Relaxed structures: PtTe

The amount of Sn in PtTe was varied, by putting it in place of one Pt atom in cells of 28, 16 and 8 atoms. In each cell the atoms and the lattice relaxed.

Sn substituting for Pt in PtTe (R-3m), 7.14% Sn, relaxed in r2SCAN+D3(BJ):
{"group": "R3", "cell": {"a": 10.561, "c": 20.11}, "sites": [["Pt", "3a", 0, 0, 0.8703], ["Pt", "9b", 0.0461, 0.8092, 0.7974], ["Pt", "9b", 0.0484, 0.8113, 0.5371], ["Pt", "9b", 0.1397, 0.4235, 0.8713], ["Pt", "9b", 0.1427, 0.4288, 0.1306], ["Sn", "3a", 0, 0, 0.1339], ["Te", "3a", 0, 0, 0.4035], ["Te", "3a", 0, 0, 0.5982], ["Te", "9b", 0.0485, 0.8072, 0.2645], ["Te", "9b", 0.0509, 0.7919, 0.0612], ["Te", "9b", 0.1415, 0.4295, 0.4038], ["Te", "9b", 0.1477, 0.4294, 0.5989]]}

Sn substituting for Pt in PtTe (R-3m), 7.14% Sn, relaxed in rVV10:
{"group": "R3", "cell": {"a": 10.782, "c": 20.664}, "sites": [["Pt", "3a", 0, 0, 0.1299], ["Pt", "9b", 0.0468, 0.2377, 0.5359], ["Pt", "9b", 0.0499, 0.2439, 0.7954], ["Pt", "9b", 0.1425, 0.7127, 0.8693], ["Pt", "9b", 0.1444, 0.7147, 0.1296], ["Sn", "3a", 0, 0, 0.8661], ["Te", "3a", 0, 0, 0.4018], ["Te", "3a", 0, 0, 0.5965], ["Te", "9b", 0.0451, 0.237, 0.263], ["Te", "9b", 0.052, 0.2373, 0.0678], ["Te", "9b", 0.1247, 0.718, 0.6055], ["Te", "9b", 0.141, 0.7154, 0.402]]}

Sn substituting for Pt in PtTe (R-3m), 7.14% Sn, relaxed in HSE06+D3(BJ):
{"group": "R3", "cell": {"a": 10.481, "c": 19.099}, "sites": [["Pt", "3a", 0, 0, 0.1288], ["Pt", "9b", 0.0473, 0.2382, 0.5367], ["Pt", "9b", 0.0504, 0.2427, 0.7946], ["Pt", "9b", 0.1426, 0.7123, 0.87], ["Pt", "9b", 0.145, 0.7151, 0.1289], ["Sn", "3a", 0, 0, 0.8678], ["Te", "3a", 0, 0, 0.3989], ["Te", "3a", 0, 0, 0.5993], ["Te", "9b", 0.0454, 0.2371, 0.2659], ["Te", "9b", 0.0514, 0.2375, 0.0652], ["Te", "9b", 0.1253, 0.7172, 0.6079], ["Te", "9b", 0.1412, 0.7164, 0.3994]]}

Sn substituting for Pt in PtTe (R-3m), 12.5% Sn, relaxed in r2SCAN+D3(BJ):
{"group": "R3m", "cell": {"a": 8.029, "c": 20.006}, "sites": [["Pt", "3a", 0, 0, 0.8697], ["Pt", "9b", 0.167, 0.3339, 0.464], ["Pt", "9b", 0.169, 0.338, 0.2051], ["Sn", "3a", 0, 0, 0.1354], ["Te", "3a", 0, 0, 0.405], ["Te", "3a", 0, 0, 0.6022], ["Te", "9b", 0.0034, 0.5017, 0.5982], ["Te", "9b", 0.0222, 0.5111, 0.3952]]}

Sn substituting for Pt in PtTe (R-3m), 12.5% Sn, relaxed in rVV10:
{"group": "R3m", "cell": {"a": 8.198, "c": 20.573}, "sites": [["Pt", "3a", 0, 0, 0.8696], ["Pt", "9b", 0.1668, 0.3337, 0.4643], ["Pt", "9b", 0.1689, 0.3379, 0.205], ["Sn", "3a", 0, 0, 0.1349], ["Te", "3a", 0, 0, 0.405], ["Te", "3a", 0, 0, 0.6016], ["Te", "9b", 0.0034, 0.5017, 0.5985], ["Te", "9b", 0.0235, 0.5117, 0.3952]]}

Sn substituting for Pt in PtTe (R-3m), 12.5% Sn, relaxed in HSE06+D3(BJ):
{"group": "R3m", "cell": {"a": 7.968, "c": 18.989}, "sites": [["Pt", "3a", 0, 0, 0.8711], ["Pt", "9b", 0.1667, 0.3335, 0.4636], ["Pt", "9b", 0.1678, 0.3357, 0.2056], ["Sn", "3a", 0, 0, 0.1333], ["Te", "3a", 0, 0, 0.4012], ["Te", "3a", 0, 0, 0.6023], ["Te", "9b", 0.0027, 0.5014, 0.602], ["Te", "9b", 0.0225, 0.5112, 0.3928]]}

Sn substituting for Pt in PtTe (R-3m), 25% Sn, relaxed in r2SCAN+D3(BJ):
8
Lattice="-3.9899 0 0 1.995 -3.4554 0 0 2.3036 13.855" pbc="T T T"
Te -1.995 -1.152 0.991
Sn 0 0 2.891
Pt 0 -2.304 4.453
Te -1.995 -1.152 5.766
Te 0 0 8.37
Pt -1.995 1.152 9.598
Pt -1.995 -1.152 11.06
Te 0 0 12.29

Sn substituting for Pt in PtTe (R-3m), 25% Sn, relaxed in rVV10:
8
Lattice="-4.0765 0 0 2.0382 -3.5303 0 0 2.3536 14.2748" pbc="T T T"
Te -2.038 -1.177 1.015
Sn 0 0 2.967
Pt 0 -2.354 4.597
Te -2.038 -1.177 5.937
Te 0 0 8.634
Pt -2.038 1.177 9.897
Pt -2.038 -1.177 11.394
Te 0 0 12.659

Sn substituting for Pt in PtTe (R-3m), 25% Sn, relaxed in HSE06+D3(BJ):
8
Lattice="-3.9601 0 0 1.9801 -3.4296 0 0 2.2864 13.2136" pbc="T T T"
Te -1.98 -1.143 0.874
Sn 0 0 2.752
Pt 0 -2.286 4.254
Te -1.98 -1.143 5.551
Te 0 0 7.942
Pt -1.98 1.143 9.149
Pt -1.98 -1.143 10.563
Te 0 0 11.77
